Relaxed structures: Ba2ZrTiN4

In Ba2ZrTiN4, every Ba atom was replaced by Ca or Sr. Each began in the structure of Ba2ZrTiN4, and the atoms and the lattice relaxed within its symmetry.

Ba2ZrTiN4 (P4mm), relaxed in vdW-DF-cx (Quantum ESPRESSO):
{"group": "P4mm", "cell": {"a": 4.051, "c": 8.203}, "sites": [["Ba", "1a", 0, 0, 0.0003], ["Ba", "1b", 0.5, 0.5, 0.3213], ["N", "1a", 0, 0, 0.3519], ["N", "1b", 0.5, 0.5, 0.9844], ["N", "2c", 0, 0.5, 0.6936], ["Ti", "1b", 0.5, 0.5, 0.7635], ["Zr", "1a", 0, 0, 0.5957]]}

Ba2ZrTiN4 (P4mm), relaxed in r2SCAN+SOC (our DFT code):
{"group": "P4mm", "cell": {"a": 4.065, "c": 8.286}, "sites": [["Ba", "1a", 0, 0, 0.0009], ["Ba", "1b", 0.5, 0.5, 0.3199], ["N", "1a", 0, 0, 0.3541], ["N", "1b", 0.5, 0.5, 0.9826], ["N", "2c", 0, 0.5, 0.6934], ["Ti", "1b", 0.5, 0.5, 0.7645], ["Zr", "1a", 0, 0, 0.5958]]}

Ca2ZrTiN4 (P4mm), relaxed in vdW-DF-cx (Quantum ESPRESSO):
{"group": "P4mm", "cell": {"a": 3.847, "c": 7.841}, "sites": [["Ca", "1a", 0, 0, 0.0178], ["Ca", "1b", 0.5, 0.5, 0.3001], ["N", "1a", 0, 0, 0.3229], ["N", "1b", 0.5, 0.5, 0.0101], ["N", "2c", 0, 0.5, 0.697], ["Ti", "1b", 0.5, 0.5, 0.7771], ["Zr", "1a", 0, 0, 0.5824]]}

Ca2ZrTiN4 (P4mm), relaxed in r2SCAN+SOC (our DFT code):
{"group": "P4mm", "cell": {"a": 3.859, "c": 7.889}, "sites": [["Ca", "1a", 0, 0, 0.0199], ["Ca", "1b", 0.5, 0.5, 0.2983], ["N", "1a", 0, 0, 0.3241], ["N", "1b", 0.5, 0.5, 0.0088], ["N", "2c", 0, 0.5, 0.6964], ["Ti", "1b", 0.5, 0.5, 0.7776], ["Zr", "1a", 0, 0, 0.5827]]}

Sr2ZrTiN4 (P4mm), relaxed in vdW-DF-cx (Quantum ESPRESSO):
{"group": "P4mm", "cell": {"a": 3.941, "c": 7.97}, "sites": [["N", "1a", 0, 0, 0.3352], ["N", "1b", 0.5, 0.5, 0.9994], ["N", "2c", 0, 0.5, 0.696], ["Sr", "1a", 0, 0, 0.0063], ["Sr", "1b", 0.5, 0.5, 0.3121], ["Ti", "1b", 0.5, 0.5, 0.771], ["Zr", "1a", 0, 0, 0.5883]]}

Sr2ZrTiN4 (P4mm), relaxed in r2SCAN+SOC (our DFT code):
{"group": "P4mm", "cell": {"a": 3.958, "c": 8.028}, "sites": [["N", "1a", 0, 0, 0.3369], ["N", "1b", 0.5, 0.5, 0.9978], ["N", "2c", 0, 0.5, 0.6954], ["Sr", "1a", 0, 0, 0.0077], ["Sr", "1b", 0.5, 0.5, 0.3109], ["Ti", "1b", 0.5, 0.5, 0.7717], ["Zr", "1a", 0, 0, 0.5885]]}

Sr2ZrTiN4 (P4mm), held on the lattice of Ba2ZrTiN4, relaxed in r2SCAN (our DFT code):
{"group": "P4mm", "cell": {"a": 4.065, "c": 8.283}, "sites": [["N", "1a", 0, 0, 0.3454], ["N", "1b", 0.5, 0.5, 0.9915], ["N", "2c", 0, 0.5, 0.695], ["Sr", "1a", 0, 0, 0.0053], ["Sr", "1b", 0.5, 0.5, 0.3101], ["Ti", "1b", 0.5, 0.5, 0.7703], ["Zr", "1a", 0, 0, 0.5918]]}

Sr2ZrTiN4 (P4mm), held on the lattice of Ba2ZrTiN4, relaxed in PBEsol (our DFT code):
{"group": "P4mm", "cell": {"a": 4.031, "c": 8.206}, "sites": [["N", "1a", 0, 0, 0.3439], ["N", "1b", 0.5, 0.5, 0.9929], ["N", "2c", 0, 0.5, 0.6956], ["Sr", "1a", 0, 0, 0.0052], ["Sr", "1b", 0.5, 0.5, 0.3096], ["Ti", "1b", 0.5, 0.5, 0.7696], ["Zr", "1a", 0, 0, 0.5919]]}

Sr2ZrTiN4 (P4mm), held on the lattice of Ba2ZrTiN4, relaxed in vdW-DF-cx (Quantum ESPRESSO):
{"group": "P4mm", "cell": {"a": 4.051, "c": 8.203}, "sites": [["N", "1a", 0, 0, 0.3432], ["N", "1b", 0.5, 0.5, 0.9934], ["N", "2c", 0, 0.5, 0.6953], ["Sr", "1a", 0, 0, 0.0049], ["Sr", "1b", 0.5, 0.5, 0.3113], ["Ti", "1b", 0.5, 0.5, 0.7695], ["Zr", "1a", 0, 0, 0.5917]]}

Sr2ZrTiN4 (P4mm), held on the lattice of Ba2ZrTiN4, relaxed in r2SCAN+SOC (our DFT code):
{"group": "P4mm", "cell": {"a": 4.065, "c": 8.285}, "sites": [["N", "1a", 0, 0, 0.3455], ["N", "1b", 0.5, 0.5, 0.9915], ["N", "2c", 0, 0.5, 0.695], ["Sr", "1a", 0, 0, 0.0052], ["Sr", "1b", 0.5, 0.5, 0.3101], ["Ti", "1b", 0.5, 0.5, 0.7703], ["Zr", "1a", 0, 0, 0.5918]]}
